Magnetic moments of Ba2CoSi2O7 (P-421m)

The starting structure is Materials Project mp-510015.

VASP relaxed the atoms and the lattice in PBE+U, with PBE PAW potentials (O, Si, Co, Ba_sv_GW), a 520 eV cutoff, Gaussian smearing of 0.05 eV, U = 3.32 eV on Co d and 3×3×4 k-points along the computed cell's own vectors. r2SCAN was run once at that geometry, with no U, from the same starting spins. The spins are collinear and spin–orbit coupling is left out, so no moment has an orbital part. An atom's moment is the part within a sphere round it, so the atoms' moments needn't add up to the cell's. In a test, such moments on V to Ni lay typically 0.2 to 0.4 μB from measured ordered moments. In a test, a search of spin orders like the one below ended with antiparallel spins for three in four known antiferromagnets, and with parallel ones for seven in eight ferromagnets.

Computing times, on virtual CPUs of a shared Intel Xeon server
Method | k-points | Work | Runs | Total CPU time
PBE+U (VASP) | 3×3×4 | 1 cell of 24 atoms, relaxed | 4 | 96 min
r2SCAN (VASP) | 3×3×4 | 1 cell of 24 atoms, fixed geometry | 1 | 50 min
A total includes any relaxation, mostly from another method's geometry, and further runs for band edges, spin states, other properties or references, whose cells and meshes can differ.

The PBE+U formation energy is against the pure elements, each relaxed by the same method but with no U on Co. It includes the fitted corrections of Wang et al. (2021) that the Materials Project uses: −0.687 eV for each O and −1.638 eV for each Co. In a test on known compounds, such values lay typically 0.05 eV per atom from measured enthalpies, and over 0.18 in one case of ten. It doesn't show whether the crystal is stable against other compounds.

The crystal is tetragonal (P-421m). Its 24-atom cell in extended XYZ format, in Å:
24
Lattice="8.2943 0 0 0 8.2943 0 0 0 5.4601" pbc="T T T"
O 0 4.147 3.498
O 4.147 0 1.963
O 7.138 5.303 1.342
O 5.303 1.156 4.119
O 2.991 7.138 4.119
O 1.156 2.991 1.342
O 7.645 6.675 3.706
O 6.675 0.65 1.755
O 1.619 7.645 1.755
O 0.65 1.619 3.706
O 4.797 2.528 1.755
O 3.497 5.766 1.755
O 2.528 3.497 3.706
O 5.766 4.797 3.706
Si 7.162 5.28 2.961
Si 5.28 1.133 2.499
Si 3.015 7.162 2.499
Si 1.133 3.015 2.961
Co 4.147 4.147 2.73
Co 0 0 2.73
Ba 6.917 2.769 0.052
Ba 2.769 1.378 5.408
Ba 5.525 6.917 5.408
Ba 1.378 5.525 0.052

Spin moments in μB, in the same order of atoms:
PBE+U: 0.00 0.00 0.00 0.00 0.00 0.00 −0.03 −0.03 −0.03 −0.03 0.03 0.03 0.03 0.03 0.00 0.00 0.00 0.00 2.72 −2.72 0.00 0.00 0.00 0.00
r2SCAN: 0.00 0.00 0.00 0.00 0.00 0.00 −0.04 −0.04 −0.04 −0.04 0.04 0.04 0.04 0.04 0.00 0.00 0.00 0.00 2.67 −2.67 0.00 0.00 0.00 0.00

Property | Method and value
Net spin moment of the 24-atom cell | PBE+U gives 0.00 μB, r2SCAN gives 0.00 μB
Formation energy | PBE+U gives −3.087 eV/atom
Volume | PBE+U gives 15.65 Å³ per atom

In PBE+U the state given has antiparallel spins that cancel, and a gap at the computed k-points. Its spins started with sizes of 4 μB on Co. The crystal was first relaxed from a start with parallel spins, and one other pattern of signs was then tried at that geometry. That lay 4 meV per atom of Co below the first state, so it was relaxed in its turn and is the one given. The first had parallel spins, with a net moment of 6.00 μB for this cell. So small a difference leaves the true order open. The relaxation kept the symmetry of the atoms and their starting spins. Any distortions of under 0.02 Å were then averaged out.

The measured lattice constant a is 8.1709 Å at 293 K (Bali and Zavalij, 2003), while PBE+U gives 8.294 Å. The measured lattice constant c is 5.3374 Å at 293 K (Bali and Zavalij, 2003), while PBE+U gives 5.460 Å.